Tetragonal MgCd2ZnSe4 from first principles

The starting structure is that of Cd3ZnSe4 (P-43m), with 1/3 of the Cd replaced by Mg in one ordered arrangement.

Our DFT code relaxed the cell in r2SCAN, with our DFT code's soft PAW datasets, plane waves to 500 eV, Gaussian smearing of 0.02 eV. That geometry also served for the hybrid HSE06 (VASP).

Computing times, on virtual CPUs of a shared AMD EPYC server
Method | k-points | One run
r2SCAN (our DFT code) | 5×5×5 | 60 s on 1 CPU
mBJ (VASP) | 5×5×5 | not given
TASK (VASP) | 5×5×5 | not given
revM11 (VASP) | 3×3×3 | not given
HSE06 (VASP) | 3×3×3 | not given
One run is the wall time to compute the 8-atom cell from scratch, at fixed geometry with those k-points, plus any analysis of its bands, orbitals and charges, which differs between methods. Semilocal runs correct the energies, forces and stresses of HSE06 (VASP) for a coarse k-mesh, and a single run's time leaves them out.

For the thermal conductivity, force constants were fitted to randomly displaced supercells, with k-meshes of their own, for the phonons' Boltzmann equation with three-phonon, four-phonon and isotope scattering. The crystal is perfect, ordered and at its 0 K volume, and conduction and scattering by electrons are left out. With r2SCAN or PBEsol, half of about 90 measured crystals came within a fifth and nine in ten within a factor of 2, not counting the softest and most anharmonic, for which no value is given. A random alloy can conduct several times less than an ordered one, and tens of times less if its masses differ widely. A learned potential lacks long-range dipole forces, and is typically 10 to 25% from DFT. The HSE06 k-mesh is coarse, which can put its gap about 0.05 eV off.

Band gap (eV): r2SCAN gives 1.68, HSE06 gives 2.14
Formation energy (eV/atom): r2SCAN gives −0.949
Volume per atom (Å³): r2SCAN gives 26.57
Mean lattice thermal conductivity at 300 K (W/(m K)): r2SCAN gives 6.73

In r2SCAN the gap is direct; the valence edge is mainly Se p; the conduction edge is mainly Cd s and Se s. revM11 typically makes a semiconductor's gap 4.3 eV too wide. The hybrid revM11 in the program VASP disagrees on the band gap, giving 6.38 eV. Local-orbital LDA in the program CP2K disagrees on the band gap, giving 0.85 eV.

At 0 K, r2SCAN finds no imaginary vibration at the zone centre.

The crystal is tetragonal (P-42m). Its primitive cell in JSON:
{"lattice_angstrom": [[5.967, 0.0, 0.0], [0.0, 5.967, 0.0], [0.0, 0.0, 5.9702]], "species": ["Mg", "Zn", "Se", "Se", "Se", "Se", "Cd", "Cd"], "fractional": [[0.5, 0.5, 0.0], [0.0, 0.0, 0.0], [0.757, 0.757, 0.2323], [0.757, 0.243, 0.7677], [0.243, 0.757, 0.7677], [0.243, 0.243, 0.2323], [0.0, 0.5, 0.5], [0.5, 0.0, 0.5]]}